Computed properties of Zr3NbMg2C2 (P-3m1)

Zr3NbMg2C2 was built from Zr3VIn2C2 (P3m1) by replacing V by Nb, then replacing In by Mg, then rearranging the Nb and Zr atoms into a pattern of space group P3m1.

The geometry is from r2SCAN (our DFT code, 500 eV cutoff) under symmetry constraints. Single-point runs followed with the hybrid HSE06 (our DFT code). Values from PBEsol (our DFT code) and the machine-learned potential MACE-MPA-0 follow a separate relaxation.

Computing times, on virtual CPUs of a shared AMD EPYC server
Method | k-points | One run
r2SCAN (our DFT code) | 12×12×1 | 2 min on 1 CPU
r2SCAN (VASP) | 12×12×1 | not given
PBEsol (our DFT code) | 12×12×1 | 48 s on 1 CPU
OFR2 (VASP) | 12×12×1 | not given
r2SCAN+SOC (our DFT code) | 12×12×1 | 1.9 min on 2 CPUs
HSE06 (our DFT code) | 11×11×1 | 2.8 min on 8 CPUs
HSE03 (our DFT code) | 11×11×1 | 2.4 min on 8 CPUs
MACE-MPA-0 | n/a | under 1 s on 1 CPU
One run is the wall time to compute the 16-atom cell from scratch, at fixed geometry with those k-points, plus any analysis of its bands, orbitals and charges, which differs between methods.

The formation energy's elemental references include diamond-cubic C. HSE06 tends to make a metal's bands too wide and its moments too large, so a GGA is often nearer to measurement. The density of states is a broadened average over interpolated bands, and can be 20% or more from the value at the Fermi level itself.

The crystal is trigonal (P-3m1). Its primitive cell in POSCAR format:
Zr3NbMg2C2
1.0
3.3042 0 0
-1.6521 2.8615 0
0 0 31.2037
C Nb Zr Mg
4 2 6 4
Direct
0.6667 0.3333 0.2197
0.6667 0.3333 0.7071
0.6667 0.3333 0.4634
0.6667 0.3333 0.9634
0.3333 0.6667 0.4287
0 0 0.4981
0.3333 0.6667 0.9232
0 0 0.0035
0 0 0.1795
0 0 0.6669
0.3333 0.6667 0.2598
0.3333 0.6667 0.7473
0 0 0.3467
0 0 0.8353
0.3333 0.6667 0.0915
0.3333 0.6667 0.58

At 0 K, PBEsol finds a vibration that is very soft or unstable. In r2SCAN another ordering, of space group P-6m2, lies 7 meV/atom lower.

Method | Formation energy (eV/atom) | Volume per atom (Å³) | Bulk modulus (GPa) | Density of states within 0.4 eV of E_F (states/eV per atom)
r2SCAN | −0.500 | 18.44 | n/a | 0.64
HSE06 | n/a | n/a | n/a | 0.51
PBEsol | −0.448 | 17.95 | n/a | 0.70
MACE-MPA-0 | −0.436 | 18.15 | 74 | n/a

It has no band gap in r2SCAN. It has none in HSE06 or HSE03 either.